Relaxed structures: Y2O3

Biaxial strain was applied to Y2O3 in the (0001) plane. Positive strain is tensile. The atoms and the rest of the lattice relaxed, so that the only stress is the imposed one.

Y2O3 (P-3m1), relaxed in revPBE (VASP):
{"group": "P-3m1", "cell": {"a": 3.685, "c": 5.956}, "sites": [["O", "1a", 0, 0, 0], ["O", "2d", "1/3", "2/3", 0.6464], ["Y", "2d", "1/3", "2/3", 0.2504]]}

Y2O3 (P-3m1), -0.5% biaxial strain in the (0001) plane, relaxed in PBE (ABINIT):
{"group": "P-3m1", "cell": {"a": 3.65, "c": 5.929}, "sites": [["O", "1a", 0, 0, 0], ["O", "2d", "1/3", "2/3", 0.6457], ["Y", "2d", "1/3", "2/3", 0.2497]]}

Y2O3 (P-3m1), -0.5% biaxial strain in the (0001) plane, relaxed in revPBE (VASP):
{"group": "P-3m1", "cell": {"a": 3.667, "c": 5.988}, "sites": [["O", "1a", 0, 0, 0], ["O", "2d", "1/3", "2/3", 0.6459], ["Y", "2d", "1/3", "2/3", 0.2501]]}

Y2O3 (P-3m1), +0.5% biaxial strain in the (0001) plane, relaxed in PBE (ABINIT):
{"group": "P-3m1", "cell": {"a": 3.686, "c": 5.865}, "sites": [["O", "1a", 0, 0, 0], ["O", "2d", "1/3", "2/3", 0.6469], ["Y", "2d", "1/3", "2/3", 0.2502]]}

Y2O3 (P-3m1), +0.5% biaxial strain in the (0001) plane, relaxed in revPBE (VASP):
{"group": "P-3m1", "cell": {"a": 3.704, "c": 5.924}, "sites": [["O", "1a", 0, 0, 0], ["O", "2d", "1/3", "2/3", 0.6469], ["Y", "2d", "1/3", "2/3", 0.2507]]}

Y2O3 (P-3m1), +1% biaxial strain in the (0001) plane, relaxed in PBE (ABINIT):
{"group": "P-3m1", "cell": {"a": 3.705, "c": 5.834}, "sites": [["O", "1a", 0, 0, 0], ["O", "2d", "1/3", "2/3", 0.6476], ["Y", "2d", "1/3", "2/3", 0.2503]]}

Y2O3 (P-3m1), +1% biaxial strain in the (0001) plane, relaxed in revPBE (VASP):
{"group": "P-3m1", "cell": {"a": 3.722, "c": 5.893}, "sites": [["O", "1a", 0, 0, 0], ["O", "2d", "1/3", "2/3", 0.6474], ["Y", "2d", "1/3", "2/3", 0.251]]}

Y2O3 (P-3m1), +1% biaxial strain in the (0001) plane, other dimensions held, relaxed in PBE (ABINIT):
{"group": "P-3m1", "cell": {"a": 3.705, "c": 5.897}, "sites": [["O", "1a", 0, 0, 0], ["O", "2d", "1/3", "2/3", 0.6468], ["Y", "2d", "1/3", "2/3", 0.251]]}

Y2O3 (P-3m1), +1% biaxial strain in the (0001) plane, other dimensions held, relaxed in revPBE (VASP):
{"group": "P-3m1", "cell": {"a": 3.722, "c": 5.956}, "sites": [["O", "1a", 0, 0, 0], ["O", "2d", "1/3", "2/3", 0.6468], ["Y", "2d", "1/3", "2/3", 0.2516]]}
